Relaxed structures: HfS2

Sheets with different numbers of (0001) layers were taken from layered HfS2, stacked as in the bulk. Each sheet stands free in vacuum, and its atoms and in-plane lattice relaxed.

A sheet of HfS2 (P63mc), 1 layer, relaxed in PBE+D3(BJ) (GPAW):
3
Lattice="3.6157 0 0 -1.8078 3.1313 0 0 0 15.9046" pbc="T T F"
S 0 0 6.494
Hf 1.808 1.044 7.953
S 0 2.088 9.411

A sheet of HfS2 (P63mc), 2 layers, relaxed in PBE+D3(BJ) (GPAW):
6
Lattice="3.6117 0 0 -1.8058 3.1278 0 0 0 21.7325" pbc="T T F"
S 0 0 6.473
Hf 1.806 1.043 7.933
S 0 2.085 9.39
S 0 0 12.344
Hf 0 2.085 13.8
S 1.806 1.043 15.26

A sheet of HfS2 (P63mc), 4 layers, relaxed in PBE+D3(BJ) (GPAW):
12
Lattice="3.6105 0 0 -1.8052 3.1268 0 0 0 33.3882" pbc="T T F"
S 0 0 6.49
Hf 1.805 1.042 7.951
S 0 2.085 9.408
S 0 0 12.331
Hf 0 2.085 13.787
S 1.805 1.042 15.242
S 0 0 18.147
Hf 1.805 1.042 19.603
S 0 2.085 21.058
S 0 0 23.98
Hf 0 2.085 25.438
S 1.805 1.042 26.898
